Relaxed structures: ZnAl2O4

In ZnAl2O4, one Zn atom in 6 was replaced by Cu or In. All runs used one cell of 42 atoms, in which the atoms and the lattice relaxed.

Cu substituting for Zn in ZnAl2O4 (Cmcm), 1 in 6, spin-polarized, relaxed in PBEsol (VASP):
42
Lattice="4.1724 -4.5998 -0.0089 -4.1724 -4.5998 -0.0089 0 -0.0183 -9.5174" pbc="T T T"
O -2.777 -4.612 -9.514
Al 0.002 -7.975 -8.858
Al -1.384 -3.375 -8.85
Al 1.396 -3.396 -8.831
O -1.393 -6.743 -8.478
O 1.396 -6.743 -8.518
O 0.012 -2.143 -8.469
O 0.001 -8.766 -7.171
Zn 0.004 -5.655 -7.166
Zn 2.787 -5.655 -7.166
Zn -2.777 -5.647 -7.174
O -1.382 -4.166 -7.162
O 1.396 -4.177 -7.144
O -1.381 -6.762 -5.797
O 1.396 -6.752 -5.807
O -0.001 -2.162 -5.788
Al 0.005 -7.996 -5.491
Al -1.386 -3.396 -5.482
Al 1.396 -3.394 -5.456
O -2.777 -4.637 -4.821
O -0.001 -4.626 -4.775
O 2.792 -4.626 -4.775
Al -1.384 -5.855 -4.096
Al 1.396 -5.828 -4.08
Al 0.002 -1.255 -4.087
O 0.019 -7.091 -3.737
O -1.4 -2.491 -3.729
O 1.396 -2.478 -3.73
Cu -2.777 -3.666 -2.652
O -1.409 -5.039 -2.404
O 1.396 -5.029 -2.402
O 0.027 -0.439 -2.395
Zn -0.011 -3.545 -2.322
Zn 2.802 -3.545 -2.322
O -0.039 -7.034 -1.04
O -1.343 -2.434 -1.031
O 1.396 -2.449 -1.02
Al 1.396 -5.867 -0.75
Al -1.398 -5.804 -0.679
Al 0.016 -1.204 -0.671
O 0.002 -4.584 -0.022
O 2.789 -4.584 -0.022

In substituting for Zn in ZnAl2O4 (Cmcm), 1 in 6, relaxed in PBEsol (VASP):
{"group": "Amm2", "cell": {"a": 9.581, "b": 8.446, "c": 9.289}, "sites": [["Al", "4c", 0.1825, 0, 0.4638], ["Al", "4c", 0.3245, 0, 0.1984], ["Al", "8f", 0.1802, 0.1668, 0.9686], ["Al", "8f", 0.3256, 0.1676, 0.6984], ["In", "2a", 0, 0, 0.7187], ["O", "2a", 0, 0, 0.3866], ["O", "2b", 0.5, 0, 0.2844], ["O", "4c", 0.1441, 0, 0.1015], ["O", "4c", 0.2482, 0, 0.833], ["O", "4c", 0.3604, 0, 0.5656], ["O", "4d", 0, 0.1738, 0.8908], ["O", "4e", 0.5, 0.1663, 0.785], ["O", "8f", 0.1486, 0.168, 0.5989], ["O", "8f", 0.2519, 0.1663, 0.3324], ["O", "8f", 0.3601, 0.1656, 0.0649], ["Zn", "2b", 0.5, 0, 0.9458], ["Zn", "4d", 0, 0.1603, 0.2237], ["Zn", "4e", 0.5, 0.1663, 0.444]]}
